Computed properties of K3SI (R3)

K3SI was derived from Ag3SI (R32) by relaxing it anew from a structure of space group R3, then replacing Ag by K.

Our DFT code relaxed the cell in PBE, with our DFT code's soft PAW datasets, plane waves to 420 eV, Gaussian smearing of 0.02 eV. That geometry also served for G0W0@PBE (VASP). A copy was also relaxed with the machine-learned potential PET-MAD-S 1.6.

Computing times, on virtual CPUs of a shared Intel Xeon (Granite Rapids) server
Method | k-points | One run
PBE (our DFT code) | 5×5×5 | 51 s on 1 CPU
r2SCAN+D4 (our DFT code) | 5×5×5 | 24 s on 1 CPU
HSE06@PBE (GPAW) | 3×3×3 | not given
G0W0@PBE (VASP) | 2×2×2 | not given
PET-MAD-S 1.6 | n/a | under 1 s on 1 CPU
One run is the wall time to compute the 5-atom cell from scratch, at fixed geometry with those k-points, plus any analysis of its bands, orbitals and charges, which differs between methods.

A machine-learned potential finds that this structure, once disturbed, distorts and gains at least 30 meV per atom. The G0W0@PBE gap is rough, as its k-mesh is coarse. Spin-orbit coupling is left out of the properties listed below, though the crystal holds I. The formation energy's elemental references include the I2 molecule and the S8 molecule. In PBE, the valence edge lies off the points of symmetry and was only roughly located, which at times puts the hole mass 10% or more off.

The crystal is trigonal, R3 (No. 146, hexagonal axes), with a = 8.410 Å, c = 10.844 Å. Its sites are S 3a (0, 0, 0.4931); K 9b (0.1214, 0.3197, 0.3110); I 3a (0, 0, 0.0380). K has 2 I at 3.78 to 3.94 and 2 S at 3.03 to 3.07 Å.

Property | Method and value
Band gap (eV) | PBE gives 1.77, G0W0@PBE gives 3.47
Formation energy (eV/atom) | PBE gives −1.225, PET-MAD-S 1.6 gives −1.439
Volume per atom (Å³) | PBE gives 44.27, PET-MAD-S 1.6 gives 43.12
Bulk modulus (GPa) | PBE gives 10, PET-MAD-S 1.6 gives 13
Harmonic-mean electron mass (m_e) | PBE gives 0.375
Harmonic-mean hole mass (m_e) | PBE gives 1.70

In PBE the gap is nearly direct; the valence edge is mainly S p.

At 0 K, PBE finds no imaginary vibration at the zone centre, though PET-MAD-S 1.6 finds a vibration that is very soft or unstable.